Relaxed structures: CsCdZn3As3

One point defect at a time was put into CsCdZn3As3: Zn vacancy (site 3 of 3); As vacancy (next to 2 Cd and 2 Zn); Zn interstitial. The perfect cell has 32 atoms. Its lattice was held, and the atoms relaxed.

CsCdZn3As3 (Pmm2), relaxed in r2SCAN+rVV10:
{"group": "Pmm2", "cell": {"a": 4.211, "b": 4.281, "c": 10.634}, "sites": [["As", "1b", 0, 0.5, 0.5163], ["As", "1c", 0.5, 0, 0.2104], ["As", "1c", 0.5, 0, 0.788], ["Cd", "1d", 0.5, 0.5, 0.3543], ["Cs", "1b", 0, 0.5, 0.999], ["Zn", "1a", 0, 0, 0.3406], ["Zn", "1a", 0, 0, 0.6606], ["Zn", "1d", 0.5, 0.5, 0.6655]]}

CsCdZn3As3 (Pmm2), relaxed in HSE06:
{"group": "Pmm2", "cell": {"a": 4.269, "b": 4.338, "c": 10.823}, "sites": [["As", "1a", 0, 0, 0.5152], ["As", "1d", 0.5, 0.5, 0.2158], ["As", "1d", 0.5, 0.5, 0.7838], ["Cd", "1c", 0.5, 0, 0.3559], ["Cs", "1a", 0, 0, 0.999], ["Zn", "1b", 0, 0.5, 0.3427], ["Zn", "1b", 0, 0.5, 0.6585], ["Zn", "1c", 0.5, 0, 0.6639]]}

CsCdZn3As3 (Pmm2), relaxed in r2SCANh:
{"group": "Pmm2", "cell": {"a": 4.235, "b": 4.309, "c": 10.771}, "sites": [["As", "1a", 0, 0, 0.5159], ["As", "1d", 0.5, 0.5, 0.2151], ["As", "1d", 0.5, 0.5, 0.7839], ["Cd", "1c", 0.5, 0, 0.356], ["Cs", "1a", 0, 0, 0.9988], ["Zn", "1b", 0, 0.5, 0.342], ["Zn", "1b", 0, 0.5, 0.6588], ["Zn", "1c", 0.5, 0, 0.6641]]}

A neutral Zn vacancy (site 3 of 3) in CsCdZn3As3 (Pmm2), 32-atom cell, relaxed in r2SCAN:
{"group": "Fmm2", "cell": {"a": 8.62, "b": 16.937, "c": 21.554}, "sites": [["As", "8b", 0.25, 0.25, 0.017], ["As", "8b", 0.25, 0.25, 0.2372], ["As", "8c", 0, 0.1221, 0.3683], ["As", "8c", 0, 0.1241, 0.8656], ["As", "8d", 0.2443, 0, 0.0175], ["As", "8d", 0.2482, 0, 0.233], ["Cd", "4a", 0, 0, 0.4508], ["Cd", "4a", 0, 0, 0.9418], ["Cd", "8c", 0, 0.2458, 0.9444], ["Cs", "8c", 0, 0.1247, 0.6278], ["Cs", "8c", 0, 0.1258, 0.1271], ["Zn", "4a", 0, 0, 0.2871], ["Zn", "8c", 0, 0.2453, 0.2968], ["Zn", "16e", 0.2343, 0.1197, 0.7945], ["Zn", "16e", 0.2424, 0.1252, 0.453]]}

A neutral Zn vacancy (site 3 of 3) in CsCdZn3As3 (Pmm2), 32-atom cell, relaxed in PBEsol:
{"group": "Fmm2", "cell": {"a": 8.568, "b": 16.843, "c": 20.99}, "sites": [["As", "8b", 0.25, 0.25, 0.0192], ["As", "8b", 0.25, 0.25, 0.2349], ["As", "8c", 0, 0.1211, 0.3674], ["As", "8c", 0, 0.122, 0.8654], ["As", "8d", 0.246, 0, 0.0213], ["As", "8d", 0.2475, 0, 0.73], ["Cd", "4a", 0, 0, 0.4519], ["Cd", "4a", 0, 0, 0.9455], ["Cd", "8c", 0, 0.2465, 0.9445], ["Cs", "8c", 0, 0.1258, 0.6275], ["Cs", "8c", 0, 0.126, 0.127], ["Zn", "4a", 0, 0, 0.283], ["Zn", "8c", 0, 0.2472, 0.2965], ["Zn", "16e", 0.2394, 0.1197, 0.7942], ["Zn", "16e", 0.2456, 0.1249, 0.4534]]}

A neutral Zn vacancy (site 3 of 3) in CsCdZn3As3 (Pmm2), 32-atom cell, relaxed in r2SCAN+rVV10:
{"group": "Fmm2", "cell": {"a": 8.562, "b": 16.845, "c": 21.268}, "sites": [["As", "8b", 0.25, 0.25, 0.0188], ["As", "8b", 0.25, 0.25, 0.2354], ["As", "8c", 0, 0.1219, 0.3679], ["As", "8c", 0, 0.1236, 0.8655], ["As", "8d", 0.2448, 0, 0.0196], ["As", "8d", 0.2494, 0, 0.7314], ["Cd", "4a", 0, 0, 0.4513], ["Cd", "4a", 0, 0, 0.9433], ["Cd", "8c", 0, 0.2463, 0.945], ["Cs", "8c", 0, 0.1251, 0.6273], ["Cs", "8c", 0, 0.1261, 0.1269], ["Zn", "4a", 0, 0, 0.2855], ["Zn", "8c", 0, 0.2461, 0.296], ["Zn", "16e", 0.2363, 0.1197, 0.7941], ["Zn", "16e", 0.2441, 0.1251, 0.4536]]}

A neutral As vacancy (next to 2 Cd and 2 Zn) in CsCdZn3As3 (Pmm2), 32-atom cell, spin-polarized, relaxed in r2SCAN:
{"group": "Fmm2", "cell": {"a": 8.62, "b": 16.937, "c": 21.554}, "sites": [["As", "4a", 0, 0, 0.4808], ["As", "4a", 0, 0, 0.7628], ["As", "4a", 0, 0, 0.9828], ["As", "8c", 0, 0.2454, 0.2641], ["As", "8c", 0, 0.2488, 0.4854], ["As", "16e", 0.2496, 0.1202, 0.6185], ["Cd", "8b", 0.25, 0.25, 0.195], ["Cd", "8d", 0.1952, 0, 0.2157], ["Cs", "16e", 0.2441, 0.1271, 0.8755], ["Zn", "8b", 0.25, 0.25, 0.0474], ["Zn", "8c", 0, 0.1202, 0.6978], ["Zn", "8c", 0, 0.1228, 0.5436], ["Zn", "8c", 0, 0.125, 0.0453], ["Zn", "8c", 0, 0.129, 0.1911], ["Zn", "8d", 0.2499, 0, 0.0436]]}

A neutral As vacancy (next to 2 Cd and 2 Zn) in CsCdZn3As3 (Pmm2), 32-atom cell, spin-polarized, relaxed in PBEsol:
{"group": "Fmm2", "cell": {"a": 8.568, "b": 16.843, "c": 20.99}, "sites": [["As", "4a", 0, 0, 0.4769], ["As", "4a", 0, 0, 0.7658], ["As", "4a", 0, 0, 0.9793], ["As", "8c", 0, 0.2461, 0.2668], ["As", "8c", 0, 0.2486, 0.4835], ["As", "16e", 0.249, 0.1191, 0.6189], ["Cd", "8b", 0.25, 0.25, 0.1953], ["Cd", "8d", 0.1949, 0, 0.2162], ["Cs", "16e", 0.2439, 0.1275, 0.8755], ["Zn", "8b", 0.25, 0.25, 0.0471], ["Zn", "8c", 0, 0.1204, 0.6987], ["Zn", "8c", 0, 0.122, 0.5436], ["Zn", "8c", 0, 0.1247, 0.0453], ["Zn", "8c", 0, 0.1288, 0.1928], ["Zn", "8d", 0.2498, 0, 0.541]]}

A neutral As vacancy (next to 2 Cd and 2 Zn) in CsCdZn3As3 (Pmm2), 32-atom cell, spin-polarized, relaxed in r2SCAN+rVV10:
{"group": "Fmm2", "cell": {"a": 8.562, "b": 16.845, "c": 21.268}, "sites": [["As", "4a", 0, 0, 0.4786], ["As", "4a", 0, 0, 0.7648], ["As", "4a", 0, 0, 0.9807], ["As", "8c", 0, 0.2459, 0.2659], ["As", "8c", 0, 0.2489, 0.4839], ["As", "16e", 0.2495, 0.1196, 0.6187], ["Cd", "8b", 0.25, 0.25, 0.1953], ["Cd", "8d", 0.1945, 0, 0.217], ["Cs", "16e", 0.2446, 0.1272, 0.8752], ["Zn", "8b", 0.25, 0.25, 0.047], ["Zn", "8c", 0, 0.1202, 0.6986], ["Zn", "8c", 0, 0.1226, 0.5431], ["Zn", "8c", 0, 0.1247, 0.0447], ["Zn", "8c", 0, 0.129, 0.1923], ["Zn", "8d", 0.2499, 0, 0.0423]]}

A neutral As vacancy (next to 2 Cd and 2 Zn) in CsCdZn3As3 (Pmm2), 32-atom cell, spin-polarized, relaxed in HSE06:
{"group": "Fmm2", "cell": {"a": 8.677, "b": 17.076, "c": 21.646}, "sites": [["As", "4a", 0, 0, 0.4809], ["As", "4a", 0, 0, 0.7634], ["As", "4a", 0, 0, 0.9839], ["As", "8c", 0, 0.2456, 0.2641], ["As", "8c", 0, 0.2496, 0.4849], ["As", "16e", 0.2472, 0.1209, 0.6192], ["Cd", "8b", 0.25, 0.25, 0.196], ["Cd", "8d", 0.1991, 0, 0.2124], ["Cs", "16e", 0.2441, 0.1271, 0.876], ["Zn", "8b", 0.25, 0.25, 0.0467], ["Zn", "8c", 0, 0.1209, 0.6984], ["Zn", "8c", 0, 0.1235, 0.5438], ["Zn", "8c", 0, 0.125, 0.0463], ["Zn", "8c", 0, 0.1312, 0.1892], ["Zn", "8d", 0.2491, 0, 0.5436]]}

A neutral As vacancy (next to 2 Cd and 2 Zn) in CsCdZn3As3 (Pmm2), 32-atom cell, spin-polarized, relaxed in r2SCANh:
{"group": "Fmm2", "cell": {"a": 8.618, "b": 16.939, "c": 21.541}, "sites": [["As", "4a", 0, 0, 0.0193], ["As", "4a", 0, 0, 0.5161], ["As", "4a", 0, 0, 0.737], ["As", "8c", 0, 0.2456, 0.2358], ["As", "8c", 0, 0.2494, 0.0147], ["As", "16e", 0.2473, 0.1206, 0.8809], ["Cd", "8b", 0.25, 0.25, 0.3042], ["Cd", "8d", 0.1962, 0, 0.2868], ["Cs", "16e", 0.2441, 0.1271, 0.6242], ["Zn", "8b", 0.25, 0.25, 0.4531], ["Zn", "8c", 0, 0.1208, 0.8019], ["Zn", "8c", 0, 0.1232, 0.9562], ["Zn", "8c", 0, 0.1249, 0.4537], ["Zn", "8c", 0, 0.1308, 0.3105], ["Zn", "8d", 0.249, 0, 0.9564]]}

A neutral Zn interstitial in CsCdZn3As3 (Pmm2), 32-atom cell, spin-polarized, relaxed in r2SCAN:
{"group": "Fmm2", "cell": {"a": 8.62, "b": 16.937, "c": 21.554}, "sites": [["As", "4a", 0, 0, 0.2807], ["As", "4a", 0, 0, 0.4772], ["As", "4a", 0, 0, 0.7663], ["As", "4a", 0, 0, 0.9888], ["As", "8c", 0, 0.2486, 0.4807], ["As", "8c", 0, 0.2493, 0.2663], ["As", "16e", 0.2429, 0.1252, 0.6157], ["Cd", "8b", 0.25, 0.25, 0.1955], ["Cd", "8d", 0.244, 0, 0.2016], ["Cs", "16e", 0.2455, 0.1261, 0.8762], ["Zn", "4a", 0, 0, 0.1157], ["Zn", "8b", 0.25, 0.25, 0.0427], ["Zn", "8c", 0, 0.1203, 0.2107], ["Zn", "8c", 0, 0.1245, 0.5436], ["Zn", "8c", 0, 0.1253, 0.7], ["Zn", "8c", 0, 0.1327, 0.0464], ["Zn", "8d", 0.2342, 0, 0.5417]]}

A neutral Zn interstitial in CsCdZn3As3 (Pmm2), 32-atom cell, spin-polarized, relaxed in PBEsol:
{"group": "Fmm2", "cell": {"a": 8.568, "b": 16.843, "c": 20.99}, "sites": [["As", "4a", 0, 0, 0.2791], ["As", "4a", 0, 0, 0.4726], ["As", "4a", 0, 0, 0.7737], ["As", "4a", 0, 0, 0.9833], ["As", "8c", 0, 0.2484, 0.2686], ["As", "8c", 0, 0.2486, 0.4801], ["As", "16e", 0.2418, 0.1227, 0.6169], ["Cd", "8b", 0.25, 0.25, 0.1961], ["Cd", "8d", 0.2497, 0, 0.7046], ["Cs", "16e", 0.2469, 0.127, 0.8756], ["Zn", "4a", 0, 0, 0.1156], ["Zn", "8b", 0.25, 0.25, 0.0442], ["Zn", "8c", 0, 0.1217, 0.2056], ["Zn", "8c", 0, 0.1229, 0.5433], ["Zn", "8c", 0, 0.1249, 0.7023], ["Zn", "8c", 0, 0.1311, 0.0465], ["Zn", "8d", 0.2359, 0, 0.5388]]}

A neutral Zn interstitial in CsCdZn3As3 (Pmm2), 32-atom cell, spin-polarized, relaxed in r2SCAN+rVV10:
{"group": "Fmm2", "cell": {"a": 8.562, "b": 16.845, "c": 21.268}, "sites": [["As", "4a", 0, 0, 0.282], ["As", "4a", 0, 0, 0.4753], ["As", "4a", 0, 0, 0.7689], ["As", "4a", 0, 0, 0.9866], ["As", "8c", 0, 0.2485, 0.479], ["As", "8c", 0, 0.2491, 0.2683], ["As", "16e", 0.2427, 0.1252, 0.6159], ["Cd", "8b", 0.25, 0.25, 0.1964], ["Cd", "8d", 0.2448, 0, 0.2026], ["Cs", "16e", 0.2451, 0.1262, 0.876], ["Zn", "4a", 0, 0, 0.1157], ["Zn", "8b", 0.25, 0.25, 0.0421], ["Zn", "8c", 0, 0.1205, 0.2105], ["Zn", "8c", 0, 0.1244, 0.5427], ["Zn", "8c", 0, 0.1254, 0.7013], ["Zn", "8c", 0, 0.1326, 0.0456], ["Zn", "8d", 0.2346, 0, 0.5409]]}

A neutral Zn interstitial in CsCdZn3As3 (Pmm2), 32-atom cell, spin-polarized, relaxed in HSE06:
{"group": "Fmm2", "cell": {"a": 8.677, "b": 17.076, "c": 21.646}, "sites": [["As", "4a", 0, 0, 0.2795], ["As", "4a", 0, 0, 0.4786], ["As", "4a", 0, 0, 0.7663], ["As", "4a", 0, 0, 0.9863], ["As", "8c", 0, 0.2486, 0.4807], ["As", "8c", 0, 0.2492, 0.7656], ["As", "16e", 0.2455, 0.1247, 0.6166], ["Cd", "8b", 0.25, 0.25, 0.1953], ["Cd", "8d", 0.2453, 0, 0.2023], ["Cs", "16e", 0.2474, 0.1262, 0.876], ["Zn", "4a", 0, 0, 0.1166], ["Zn", "8b", 0.25, 0.25, 0.0432], ["Zn", "8c", 0, 0.1218, 0.2113], ["Zn", "8c", 0, 0.1247, 0.6993], ["Zn", "8c", 0, 0.1252, 0.545], ["Zn", "8c", 0, 0.1316, 0.0444], ["Zn", "8d", 0.2367, 0, 0.5414]]}

A neutral Zn interstitial in CsCdZn3As3 (Pmm2), 32-atom cell, spin-polarized, relaxed in r2SCANh:
{"group": "Fmm2", "cell": {"a": 8.618, "b": 16.939, "c": 21.541}, "sites": [["As", "4a", 0, 0, 0.0221], ["As", "4a", 0, 0, 0.2186], ["As", "4a", 0, 0, 0.5116], ["As", "4a", 0, 0, 0.7343], ["As", "8c", 0, 0.2492, 0.02], ["As", "8c", 0, 0.2498, 0.2339], ["As", "16e", 0.2427, 0.1255, 0.8842], ["Cd", "8b", 0.25, 0.25, 0.3044], ["Cd", "8d", 0.2432, 0, 0.2982], ["Cs", "16e", 0.2458, 0.126, 0.6239], ["Zn", "4a", 0, 0, 0.3839], ["Zn", "8b", 0.25, 0.25, 0.4577], ["Zn", "8c", 0, 0.1203, 0.2878], ["Zn", "8c", 0, 0.1252, 0.8003], ["Zn", "8c", 0, 0.1255, 0.9566], ["Zn", "8c", 0, 0.1324, 0.4543], ["Zn", "8d", 0.2345, 0, 0.958]]}
